Relaxed structures: HfSTe

Hydrostatic pressure was applied to HfSTe. The atoms and the lattice relaxed at each pressure.

HfSTe (R-3m), relaxed in r2SCAN+rVV10 (VASP):
{"group": "R-3m", "cell": {"a": 3.795, "c": 38.579}, "sites": [["Hf", "6c", 0, 0, 0.0724], ["S", "6c", 0, 0, 0.3725], ["Te", "6c", 0, 0, 0.2123]]}

HfSTe (R-3m), at 2 GPa, relaxed in r2SCAN+rVV10 (VASP):
{"group": "R-3m", "cell": {"a": 3.754, "c": 37.264}, "sites": [["Hf", "6c", 0, 0, 0.0723], ["S", "6c", 0, 0, 0.3709], ["Te", "6c", 0, 0, 0.2106]]}

HfSTe (R-3m), at 2 GPa, relaxed in rev-vdW-DF2 (VASP):
{"group": "R-3m", "cell": {"a": 3.719, "c": 37.248}, "sites": [["Hf", "6c", 0, 0, 0.0722], ["S", "6c", 0, 0, 0.3701], ["Te", "6c", 0, 0, 0.2096]]}

HfSTe (R-3m), at 4 GPa, relaxed in r2SCAN+rVV10 (VASP):
{"group": "R-3m", "cell": {"a": 3.717, "c": 36.537}, "sites": [["Hf", "6c", 0, 0, 0.0722], ["S", "6c", 0, 0, 0.3699], ["Te", "6c", 0, 0, 0.2096]]}

HfSTe (R-3m), at 4 GPa, relaxed in rev-vdW-DF2 (VASP):
{"group": "R-3m", "cell": {"a": 3.677, "c": 36.606}, "sites": [["Hf", "6c", 0, 0, 0.0721], ["S", "6c", 0, 0, 0.369], ["Te", "6c", 0, 0, 0.2086]]}

HfSTe (R-3m), at 6 GPa, relaxed in r2SCAN+rVV10 (VASP):
{"group": "R-3m", "cell": {"a": 3.682, "c": 36.049}, "sites": [["Hf", "6c", 0, 0, 0.0721], ["S", "6c", 0, 0, 0.3691], ["Te", "6c", 0, 0, 0.2088]]}

HfSTe (R-3m), at 6 GPa, relaxed in rev-vdW-DF2 (VASP):
{"group": "R-3m", "cell": {"a": 3.64, "c": 36.177}, "sites": [["Hf", "6c", 0, 0, 0.072], ["S", "6c", 0, 0, 0.3681], ["Te", "6c", 0, 0, 0.2079]]}

HfSTe (R-3m), at 8 GPa, relaxed in r2SCAN+rVV10 (VASP):
{"group": "R-3m", "cell": {"a": 3.649, "c": 35.69}, "sites": [["Hf", "6c", 0, 0, 0.072], ["S", "6c", 0, 0, 0.3683], ["Te", "6c", 0, 0, 0.2081]]}

HfSTe (R-3m), at 8 GPa, relaxed in rev-vdW-DF2 (VASP):
{"group": "R-3m", "cell": {"a": 3.605, "c": 35.873}, "sites": [["Hf", "6c", 0, 0, 0.0719], ["S", "6c", 0, 0, 0.3674], ["Te", "6c", 0, 0, 0.2073]]}
